MoNi2P2 (P-3m1)

This crystal was built from TaNi2P2 (P-3m1) by replacing Ta by Mo.

We optimised the atoms and lattice with plane-wave r2SCAN in our DFT code, keeping the symmetry. For comparison we relaxed it with PBEsol (our DFT code).

Computing times, on virtual CPUs of a shared AMD EPYC server
Method | k-points | One run
r2SCAN (our DFT code) | 11×11×6 | 36 s on 1 CPU
PBEsol (our DFT code) | 11×11×6 | 27 s on 1 CPU
mBEEF (VASP) | 11×11×6 | not given
HSE06 (our DFT code) | 9×9×5 | 76 s on 2 CPUs
PBEsol+DMFT (w2dynamics) | 16×16×10 | not given
One run is the wall time to compute the 5-atom cell from scratch, at fixed geometry with those k-points, plus any analysis of its bands, orbitals and charges, which differs between methods. DMFT's k-points and times are for primitive cells, which can have fewer atoms, and one run covers its bands and all the iterations of its loop.

A machine-learned potential finds that this structure, once disturbed, distorts and gains at least 75 meV per atom. The properties listed below are for a state with no moment on Ni. The formation energy's elemental references include orthorhombic P. The plasma energy is the unscreened one, from the bands' slopes on the Fermi surface, which was sampled on a fine grid of its own, and not on the k-mesh. It is not the plasmon's energy, which is shifted by transitions between bands. Among metals that have been measured, Drude fits to optical data mostly come within 10% of such values for simple and noble metals. They are up to about 40% lower for transition metals and their compounds, and lower still for strongly correlated ones. The mean over directions is a root mean square. The product ρλ of resistivity and mean free path follows from the Fermi surface alone, which was sampled on a fine grid of its own, and not on the k-mesh. It assumes one mean free path λ for all electrons, and gives neither ρ nor λ by itself. The smaller it is, the less resistivity a thin film's or wire's surfaces add. As a guide to real films it is rough: among metals that have been measured, fits to resistivity against thickness match it for some, and are larger for most, at times tenfold. The mean over directions is a harmonic one.

Property | r2SCAN | PBEsol
Formation energy (eV/atom) | −0.490 | −0.534
Volume per atom (Å³) | 12.98 | 12.80
Drude plasma energy (mean over directions), in eV | n/a | 1.50
Resistivity times mean free path, ρλ (mean over directions), in 10⁻¹⁶ Ω m² | n/a | 61.11

It has no band gap in r2SCAN, and the states at the Fermi level are mainly Mo d and Ni d. Dynamical mean-field theory (PBEsol+DMFT in w2dynamics; U = 3.2 eV and J = 0.53 eV on Mo d; U = 8.5 eV and J = 0.93 eV on Ni d; a static U of 2 eV on P p) describes the paramagnet at 600 K. Such results depend on U and J, and some true Mott insulators stay metals. The paramagnet is a Fermi liquid. It has a mass enhancement of 1.2 and no large unscreened d moment.

At 0 K, PBEsol finds no imaginary vibration at the zone centre, though the machine-learned potential MACE-MPA-0 finds it unstable, with imaginary vibration in a supercell of 40 atoms (down to 106i cm⁻¹).

The crystal is trigonal (P-3m1). Its primitive cell in POSCAR format:
MoNi2P2
1.0
3.633 0 0
-1.8165 3.1463 0
0 0 5.6787
P Ni Mo
2 2 1
Direct
0.3333 0.6667 0.74
0.6667 0.3333 0.26
0.3333 0.6667 0.3443
0.6667 0.3333 0.6557
0 0 0